Computed properties of TiCoAl5 (P4/mmm)

The starting structure is a calculated one from the Open Quantum Materials Database.

r2SCAN: meta-GGA DFT (our DFT code), gave the structure
HSE06: hybrid DFT (our DFT code), relaxed for itself
PBEsol: plane-wave DFT (our DFT code), relaxed for itself

Computing times, on virtual CPUs of a shared AMD EPYC server
Method | k-points | One run
r2SCAN (our DFT code) | 9×9×6 | 25 s on 1 CPU
PBEsol (our DFT code) | 9×9×6 | 16 s on 1 CPU
SCAN (VASP) | 9×9×6 | not given
OFR2 (VASP) | 9×9×6 | not given
HSE06 (our DFT code) | 7×7×5 | 39 s on 2 CPUs
PBEsol+DMFT (w2dynamics) | 10×10×6 | not given
One run is the wall time to compute the 7-atom cell from scratch, at fixed geometry with those k-points, plus any analysis of its bands, orbitals and charges, which differs between methods. DMFT's k-points and times are for primitive cells, which can have fewer atoms, and one run covers its bands and all the iterations of its loop.

The properties listed below are for a state with no moment on Co. The resistivity is only the part that phonons cause in a perfect, ordered crystal, by the Boltzmann equation with harmonic phonons and no thermal expansion. In tests, half of 74 compounds measured 1.1 to 2 times r2SCAN's value, or 1.2 to 2.1 times PBEsol's, in part from their defects. A quarter measured more, carbides often several times as much, and a few about a third less than was computed. The mean over directions is the inverse of the mean conductivity, and is near a polycrystal's value. HSE06 tends to make a metal's bands too wide and its moments too large, so a GGA is often nearer to measurement.

The crystal is tetragonal (P4/mmm). Its primitive cell in POSCAR format:
TiCoAl5
1.0
4.0293 0 0
0 4.0293 0
0 0 6.4961
Al Ti Co
5 1 1
Direct
0.5 0.5 0
0 0.5 0.2999
0 0.5 0.7001
0.5 0 0.2999
0.5 0 0.7001
0 0 0
0 0 0.5

Formation energy (eV/atom): r2SCAN gives −0.437, HSE06 gives −0.399, PBEsol gives −0.437
Volume per atom (Å³): r2SCAN gives 15.07, HSE06 gives 14.97, PBEsol gives 14.98
Resistivity from phonons at 300 K (mean over directions), in μΩ cm: r2SCAN gives 11.1, PBEsol gives 11.9
Bulk modulus (GPa): HSE06 gives 125, PBEsol gives 121

It has no band gap in r2SCAN, and the states at the Fermi level are mainly Ti d and Co d. It has none in HSE06 either. The force field EAM disagrees on the volume per atom, giving 17.24 Å³. Dynamical mean-field theory (PBEsol+DMFT in w2dynamics; U = 7.3 eV and J = 0.88 eV on Co d; U = 3.7 eV and J = 0.57 eV on Ti d) describes the paramagnet at 600 K. Such results depend on U and J. The paramagnet is a Fermi liquid. It has a mass enhancement of 1.2 and no large unscreened d moment.

At 0 K, r2SCAN finds no imaginary vibration in a supercell of 126 atoms.